Crystal record: Zn3Mg3N4 (P2/m)

Zn3Mg3N4 was built from Ca3Mg3N4 (P2/m; itself made from Ca3N2 by substitution) by replacing Ca by Zn.

Structure relaxed by PBE in our DFT code. Also run on that structure: the hybrid HSE06 (our DFT code). Relaxed separately: the machine-learned potential PET-OMat-S.

Computing times, on virtual CPUs of a shared Intel Xeon (Granite Rapids) server
Method | k-points | One run
PBE (our DFT code) | 6×8×4 | 24 s on 1 CPU
r2SCAN (our DFT code) | 6×8×4 | 60 s on 1 CPU
HSE06 (our DFT code) | 3×5×3 | 4.4 min on 1 CPU
PET-OMat-S | n/a | under 1 s on 1 CPU
One run is the wall time to compute the 10-atom cell from scratch, at fixed geometry with those k-points, plus any analysis of its bands, orbitals and charges, which differs between methods.

An atom moved by 1.1 Å as the cell relaxed, so its bonds may not be those that it was built with.

data_Zn3Mg3N4
_symmetry_space_group_name_H-M 'P2/m'
_symmetry_Int_Tables_number 10
_cell_length_a 5.459
_cell_length_b 3.438
_cell_length_c 6.624
_cell_angle_alpha 90
_cell_angle_beta 93.04
_cell_angle_gamma 90
loop_
_atom_site_label
_atom_site_fract_x
_atom_site_fract_y
_atom_site_fract_z
N1 0.2788 0 0.3354
N2 0.7901 0.5 0.1661
Mg1 0 0 0
Mg2 0.3365 0 0.6603
Zn1 0.133 0.5 0.318
Zn2 0.5 0.5 0

Property | Method and value
Band gap (eV) | PBE gives 0.92, HSE06 gives 1.83
Formation energy (eV/atom) | PBE gives −0.282, PET-OMat-S gives −0.343
Volume per atom (Å³) | PBE gives 12.42, PET-OMat-S gives 12.44
Bulk modulus (GPa) | PBE gives 101, PET-OMat-S gives 102
Harmonic-mean electron mass (m_e) | PBE gives 0.184
Harmonic-mean hole mass (m_e) | PBE gives 0.36

In PBE the gap is direct; the valence edge is mainly N p; the conduction edge is mainly N s, Zn d and N p. Local-orbital PBEsol in the program SIESTA disagrees on the formation energy, giving −0.539 eV/atom.

At 0 K, PBE finds no imaginary vibration at the zone centre, though PET-OMat-S finds it unstable, with imaginary vibration in a supercell of 40 atoms (down to 71i cm⁻¹).